Monoclinic Nb2V2CN3 from first principles

Nb2V2CN3 was derived from Nb2Mo2CN3 (P2/m; itself made from NbN by substitution) by replacing Mo by V.

How was it computed?
We optimised the atoms and lattice with plane-wave r2SCAN in our DFT code, keeping the symmetry. For comparison we relaxed it with PBEsol (our DFT code).

Computing times, on virtual CPUs of a shared AMD EPYC server
Method | k-points | One run
r2SCAN (our DFT code) | 8×13×7 | 62 s on 1 CPU
PBEsol (our DFT code) | 8×13×7 | 43 s on 1 CPU
revTPSS (VASP) | 8×13×7 | not given
HSE06 (our DFT code) | 7×11×6 | 64 s on 4 CPUs
One run is the wall time to compute the 8-atom cell from scratch, at fixed geometry with those k-points, plus any analysis of its bands, orbitals and charges, which differs between methods.

The formation energy's elemental references include diamond-cubic C. The resistivity is only the part that phonons cause in a perfect, ordered crystal, by the Boltzmann equation with harmonic phonons and no thermal expansion. In tests, half of 74 compounds measured 1.1 to 2 times r2SCAN's value, or 1.2 to 2.1 times PBEsol's, in part from their defects. A quarter measured more, carbides often several times as much, and a few about a third less than was computed. The mean over directions is the inverse of the mean conductivity, and is near a polycrystal's value.

What does the calculation predict?
Property | Method and value
Formation energy (eV/atom) | r2SCAN gives −1.053, PBEsol gives −1.049
Volume per atom (Å³) | r2SCAN gives 9.78, PBEsol gives 9.59
Resistivity from phonons at 300 K (mean over directions), in μΩ cm | r2SCAN gives 41.9, PBEsol gives 29.4
Bulk modulus (GPa) | PBEsol gives 332

It has no band gap in r2SCAN, and the states at the Fermi level are mainly V d and Nb d. It has none in HSE06 either. The machine-learned potential SevenNet-0 disagrees on the formation energy, giving −0.781 eV/atom.

What is known of its stability?
At 0 K, r2SCAN finds no imaginary vibration in a supercell of 128 atoms, though the machine-learned potential SevenNet-0 finds a vibration that is very soft or unstable.

Where are the atoms?
The crystal is monoclinic, P2/m (No. 10), with a = 5.033 Å, b = 2.916 Å, c = 5.332 Å, β = 90.8°. Its sites are C 1a (0, 0, 0); N 1c (0, 0, 1/2), 1h (1/2, 1/2, 1/2), 1e (1/2, 1/2, 0); Nb 2m (0.668, 0, 0.251); V 2n (0.156, 1/2, 0.243).